Relaxed structures: HfTiTe4

In HfTiTe4, one Hf atom in 4 was replaced by Y or Bi. All runs used one cell of 24 atoms, in which the atoms and the lattice relaxed.

Y substituting for Hf in HfTiTe4 (P2/m), 1 in 4, relaxed in r2SCAN+D3(BJ):
{"group": "C2/m", "cell": {"a": 13.228, "b": 15.692, "c": 9.486, "beta": 134.19}, "sites": [["Hf", "2b", 0, 0.5, 0], ["Hf", "4g", 0, 0.2505, 0], ["Te", "4i", 0.0428, 0.5, 0.3405], ["Te", "4i", 0.0515, 0, 0.3607], ["Te", "8j", 0.0436, 0.248, 0.3402], ["Te", "8j", 0.216, 0.3754, 0.1716], ["Te", "8j", 0.2269, 0.1313, 0.1856], ["Ti", "8j", 0.2495, 0.3751, 0.5009], ["Y", "2a", 0, 0, 0]]}

Y substituting for Hf in HfTiTe4 (P2/m), 1 in 4, relaxed in rVV10:
{"group": "C2/m", "cell": {"a": 13.278, "b": 15.874, "c": 9.561, "beta": 133.92}, "sites": [["Hf", "2b", 0, 0.5, 0], ["Hf", "4g", 0, 0.2505, 0], ["Te", "4i", 0.0415, 0.5, 0.3407], ["Te", "4i", 0.0494, 0, 0.3597], ["Te", "8j", 0.0422, 0.248, 0.3404], ["Te", "8j", 0.2177, 0.3753, 0.1716], ["Te", "8j", 0.2284, 0.1309, 0.1851], ["Ti", "8j", 0.2498, 0.3751, 0.5016], ["Y", "2a", 0, 0, 0]]}

Bi substituting for Hf in HfTiTe4 (P2/m), 1 in 4, relaxed in r2SCAN+D3(BJ):
{"group": "C2/m", "cell": {"a": 13.198, "b": 15.748, "c": 9.495, "beta": 133.88}, "sites": [["Bi", "2a", 0, 0, 0], ["Hf", "2b", 0, 0.5, 0], ["Hf", "4g", 0, 0.2516, 0], ["Te", "4i", 0.0423, 0.5, 0.3402], ["Te", "4i", 0.0572, 0, 0.3697], ["Te", "8j", 0.0424, 0.2459, 0.3384], ["Te", "8j", 0.2148, 0.3759, 0.1688], ["Te", "8j", 0.2307, 0.1343, 0.1926], ["Ti", "8j", 0.2473, 0.3745, 0.4986]]}

Bi substituting for Hf in HfTiTe4 (P2/m), 1 in 4, relaxed in rVV10:
{"group": "C2/m", "cell": {"a": 13.219, "b": 15.963, "c": 9.574, "beta": 133.49}, "sites": [["Bi", "2a", 0, 0, 0], ["Hf", "2b", 0, 0.5, 0], ["Hf", "4g", 0, 0.2517, 0], ["Te", "4i", 0.0407, 0.5, 0.3403], ["Te", "4i", 0.0559, 0, 0.3713], ["Te", "8j", 0.041, 0.2456, 0.3382], ["Te", "8j", 0.2163, 0.3759, 0.1684], ["Te", "8j", 0.2337, 0.135, 0.194], ["Ti", "8j", 0.2476, 0.3747, 0.4994]]}
